Zn4RuO6 (R-3c)

Zn4RuO6 was modelled from Ca4RuO6 (R-3c) by replacing Ca by Zn. The last r2SCAN run on this cell left a force of 0.13 eV/Å, so it isn't at rest in the electronic state that this run found.

Method
VASP relaxed the cell in r2SCAN, with PBE PAW potentials (O, Zn, Ru_pv), a 520 eV cutoff, Gaussian smearing of 0.1 eV. A copy was also relaxed with PBEsol (VASP) and the machine-learned potential SevenNet-l3i5.

Computing times, on virtual CPUs of a shared Intel Xeon server
Method | k-points | One run
r2SCAN (VASP) | 5×5×5 | 24 min on 16 CPUs
PBEsol (VASP) | 5×5×5 | 2.6 min on 8 CPUs
v2-sregTM (VASP) | 5×5×5 | 5.1 min on 16 CPUs
HSE06 (VASP) | 3×3×3 | 59 min on 16 CPUs
SevenNet-l3i5 | n/a | 2.2 s on 1 CPU
One run is the wall time to compute the 22-atom cell from scratch, at fixed geometry with those k-points, plus any analysis of its bands, orbitals and charges, which differs between methods.

r2SCAN often misses the gap of magnetic compounds like this one. The density of states is a broadened average over interpolated bands, and can be 20% or more from the value at the Fermi level itself. Bulk Zn4RuO6 was computed with parallel spins. At its relaxed geometry under PBEsol, one antiparallel start ends within 15 meV per magnetic atom, so the true order is left open.

Structure
data_Zn4RuO6
_symmetry_space_group_name_H-M 'R-3c'
_symmetry_Int_Tables_number 167
_cell_length_a 9.152
_cell_length_b 9.152
_cell_length_c 10.634
_cell_angle_alpha 90
_cell_angle_beta 90
_cell_angle_gamma 120
loop_
_atom_site_label
_atom_site_fract_x
_atom_site_fract_y
_atom_site_fract_z
O1 0.1971 0.0959 0.1132
Zn1 0 0 0.25
Zn2 0 0.2993 0.25
Ru1 0 0 0

Properties
Property | r2SCAN | PBEsol | SevenNet-l3i5
Formation energy (eV/atom) | −1.234 | −1.086 | −1.030
Spin moment per atom (μB) | 0.18 | 0.18 | n/a
Volume per atom (Å³) | 11.69 | 11.63 | 12.02
Bulk modulus (GPa) | n/a | n/a | 117
Density of states within 0.4 eV of E_F (states/eV per atom) | 0.21 | 0.31 | n/a

It has no band gap in r2SCAN, and the states at the Fermi level are mainly Ru d. With 6×6×6 k-points in place of 5×5×5, r2SCAN gives a density of states within 0.4 eV of E_F of 0.29 states/eV per atom. PBEsol+DMFT in the program w2dynamics has no result, as its Monte Carlo chains stayed in different states.

Stability
At 0 K, SevenNet-l3i5 finds no imaginary vibration at the zone centre.